Relaxed structures: ZrOs2

One point defect at a time was put into ZrOs2: Zr vacancy; Os vacancy (6-fold site); Zr-on-Os antisite (6-fold site). The perfect cell has 36 atoms. Its lattice was held, and the atoms relaxed.

ZrOs2 (P63/mmc), relaxed in PBE (Quantum ESPRESSO):
{"group": "P6_3/mmc", "cell": {"a": 5.224, "c": 8.601}, "sites": [["Os", "2a", 0, 0, 0], ["Os", "6h", 0.1725, 0.345, 0.25], ["Zr", "4f", "1/3", "2/3", 0.5668]]}

A neutral Zr vacancy in ZrOs2 (P63/mmc), 36-atom cell, relaxed in PBE (Quantum ESPRESSO):
{"group": "P31m", "cell": {"a": 9.048, "c": 8.601}, "sites": [["Os", "3c", 0, 0.4953, 0.2525], ["Os", "3c", 0, 0.6576, 0.0015], ["Os", "3c", 0, 0.6656, 0.5006], ["Os", "3c", 0, 0.8391, 0.7481], ["Os", "6d", 0.1606, 0.3334, 0.249], ["Os", "6d", 0.1717, 0.6646, 0.7504], ["Zr", "1a", 0, 0, 0.4055], ["Zr", "2b", "1/3", "2/3", 0.0635], ["Zr", "2b", "1/3", "2/3", 0.432], ["Zr", "3c", 0, 0.3108, 0.9415], ["Zr", "3c", 0, 0.3309, 0.5691]]}

A neutral Os vacancy (6-fold site) in ZrOs2 (P63/mmc), 36-atom cell, relaxed in PBE (Quantum ESPRESSO):
{"group": "P-31m", "cell": {"a": 9.048, "c": 8.601}, "sites": [["Os", "1b", 0, 0, 0.5], ["Os", "2c", "1/3", "2/3", 0], ["Os", "2d", "1/3", "2/3", 0.5], ["Os", "6k", 0, 0.1685, 0.7538], ["Os", "12l", 0.1611, 0.4933, 0.7508], ["Zr", "6k", 0, 0.3323, 0.0707], ["Zr", "6k", 0, 0.3339, 0.437]]}

A neutral Zr-on-Os antisite (6-fold site) in ZrOs2 (P63/mmc), 36-atom cell, relaxed in PBE (Quantum ESPRESSO):
{"group": "P-31m", "cell": {"a": 9.048, "c": 8.601}, "sites": [["Os", "1b", 0, 0, 0.5], ["Os", "2c", "1/3", "2/3", 0], ["Os", "2d", "1/3", "2/3", 0.5], ["Os", "6k", 0, 0.1749, 0.7436], ["Os", "12l", 0.1622, 0.4943, 0.75], ["Zr", "1a", 0, 0, 0], ["Zr", "6k", 0, 0.3359, 0.4374], ["Zr", "6k", 0, 0.3414, 0.0714]]}
